Relaxed structures: CeRu4P12

In CeRu4P12, every Ce atom was replaced by La, Eu or Gd. Each began in the structure of CeRu4P12, and the atoms and the lattice relaxed within its symmetry.

LaRu4P12 (Im-3), relaxed in LDA:
{"group": "Im-3", "cell": {"a": 7.99}, "sites": [["La", "2a", 0, 0, 0], ["P", "24g", 0, 0.3574, 0.1452], ["Ru", "8c", 0.25, 0.25, 0.25]]}

EuRu4P12 (Im-3), spin-polarized, relaxed in LDA:
{"group": "Im-3", "cell": {"a": 7.971}, "sites": [["Eu", "2a", 0, 0, 0], ["P", "24g", 0, 0.3577, 0.1444], ["Ru", "8c", 0.25, 0.25, 0.25]]}
